Relaxed structures: Pt9Cu3B5

One point defect at a time was put into Pt9Cu3B5: Cu vacancy; B-on-Pt antisite (3-fold site). The perfect cell has 34 atoms. Its lattice was held, and the atoms relaxed.

Pt9Cu3B5 (P-62m), relaxed in r2SCAN:
{"group": "P-62m", "cell": {"a": 9.022, "c": 2.967}, "sites": [["B", "2c", "1/3", "2/3", 0], ["B", "3g", 0, 0.1882, 0.5], ["Cu", "3f", 0, 0.5426, 0], ["Pt", "3f", 0, 0.8229, 0], ["Pt", "6k", 0.1948, 0.462, 0.5]]}

Pt9Cu3B5 (P-62m), relaxed in PBEsol:
{"group": "P-62m", "cell": {"a": 8.994, "c": 2.941}, "sites": [["B", "2c", "1/3", "2/3", 0], ["B", "3g", 0, 0.1879, 0.5], ["Cu", "3f", 0, 0.5424, 0], ["Pt", "3f", 0, 0.8226, 0], ["Pt", "6k", 0.1947, 0.4613, 0.5]]}

A neutral Cu vacancy in Pt9Cu3B5 (P-62m), 34-atom cell, relaxed in r2SCAN:
{"group": "Amm2", "cell": {"a": 5.934, "b": 15.626, "c": 9.022}, "sites": [["B", "4c", 0.2485, 0, 0.8123], ["B", "4d", 0, 0.1644, 0.4977], ["B", "4e", 0.5, 0.1642, 0.5019], ["B", "8f", 0.2484, 0.0934, 0.0954], ["Cu", "2b", 0.5, 0, 0.4544], ["Cu", "4d", 0, 0.227, 0.7718], ["Cu", "4e", 0.5, 0.2267, 0.7714], ["Pt", "2a", 0, 0, 0.183], ["Pt", "2b", 0.5, 0, 0.1781], ["Pt", "4d", 0, 0.0886, 0.9128], ["Pt", "4e", 0.5, 0.0884, 0.9116], ["Pt", "8f", 0.2465, 0.0941, 0.6307], ["Pt", "8f", 0.2498, 0.1357, 0.3272], ["Pt", "8f", 0.2502, 0.232, 0.0388]]}

A neutral Cu vacancy in Pt9Cu3B5 (P-62m), 34-atom cell, relaxed in PBEsol:
{"group": "Amm2", "cell": {"a": 5.882, "b": 15.579, "c": 8.994}, "sites": [["B", "4c", 0.2486, 0, 0.8127], ["B", "4d", 0, 0.1648, 0.4979], ["B", "4e", 0.5, 0.1643, 0.502], ["B", "8f", 0.2484, 0.0932, 0.0952], ["Cu", "2b", 0.5, 0, 0.4544], ["Cu", "4d", 0, 0.227, 0.7716], ["Cu", "4e", 0.5, 0.2267, 0.7711], ["Pt", "2a", 0, 0, 0.1838], ["Pt", "2b", 0.5, 0, 0.1783], ["Pt", "4d", 0, 0.0887, 0.9127], ["Pt", "4e", 0.5, 0.0885, 0.9114], ["Pt", "8f", 0.2465, 0.094, 0.6312], ["Pt", "8f", 0.2499, 0.1356, 0.3269], ["Pt", "8f", 0.2502, 0.2316, 0.0386]]}

A neutral B-on-Pt antisite (3-fold site) in Pt9Cu3B5 (P-62m), 34-atom cell, relaxed in r2SCAN:
34
Lattice="0 0 -5.9338 4.5109 -7.8132 0 -4.5109 -7.8132 0" pbc="T T T"
Pt -0.769 -14.254 -5.922
Cu -1.887 -11.932 -5.888
B 0.05 -5.236 -5.93
Pt -0.755 -1.401 -5.918
B -0.662 -10.177 -5.346
Pt 0.447 -12.025 -4.45
B -2.188 -10.144 -4.45
Pt 1.176 -9.379 -4.45
B -3.669 -9.264 -4.45
B 2.832 -7.846 -4.45
B -3.617 -6.361 -4.45
Pt 1.229 -6.368 -4.45
Pt -1.511 -5.696 -4.45
Pt 0.433 -3.652 -4.45
B -0.662 -10.177 -3.555
Pt -0.769 -14.254 -2.978
Cu -1.887 -11.932 -3.012
Pt -2.849 -7.833 -2.957
B 0.05 -5.236 -2.97
Pt -0.755 -1.401 -2.982
Cu -0.306 -7.874 -2.896
Cu -2.052 -3.568 -2.92
Pt 0.407 -12.107 -1.483
Pt -1.381 -9.862 -1.483
B -3.593 -9.3 -1.483
Pt 1.381 -9.337 -1.483
B 2.838 -7.813 -1.483
B -3.607 -6.34 -1.483
Pt 1.305 -6.235 -1.483
Pt -1.479 -5.762 -1.483
Pt 0.389 -3.608 -1.483
Cu -0.306 -7.874 -0.071
Pt -2.849 -7.833 -0.01
Cu -2.052 -3.568 -0.047

A neutral B-on-Pt antisite (3-fold site) in Pt9Cu3B5 (P-62m), 34-atom cell, relaxed in PBEsol:
34
Lattice="0 0 -5.8821 4.4972 -7.7893 0 -4.4972 -7.7893 0" pbc="T T T"
Pt -0.761 -14.201 -5.874
B 0.048 -5.214 -5.88
Pt -0.762 -1.394 -5.876
Cu -1.897 -11.9 -5.821
B -0.632 -10.155 -5.313
Pt 0.448 -11.989 -4.412
B -2.168 -10.103 -4.412
Pt 1.203 -9.356 -4.412
B -3.665 -9.226 -4.412
B 2.828 -7.816 -4.412
B -3.607 -6.349 -4.412
Pt 1.237 -6.334 -4.412
Pt -1.509 -5.688 -4.412
Pt 0.421 -3.618 -4.412
B -0.632 -10.155 -3.51
Cu -1.897 -11.9 -3.003
Pt -0.761 -14.201 -2.949
Pt -2.836 -7.822 -2.936
Cu -0.307 -7.85 -2.898
B 0.048 -5.214 -2.943
Cu -2.034 -3.565 -2.895
Pt -0.762 -1.394 -2.947
Pt 0.393 -12.045 -1.471
Pt -1.394 -9.832 -1.471
B -3.585 -9.271 -1.471
Pt 1.349 -9.316 -1.471
B 2.826 -7.792 -1.471
B -3.603 -6.318 -1.471
Pt 1.298 -6.232 -1.471
Pt -1.487 -5.751 -1.471
Pt 0.394 -3.6 -1.471
Pt -2.836 -7.822 -0.005
Cu -0.307 -7.85 -0.043
Cu -2.034 -3.565 -0.046
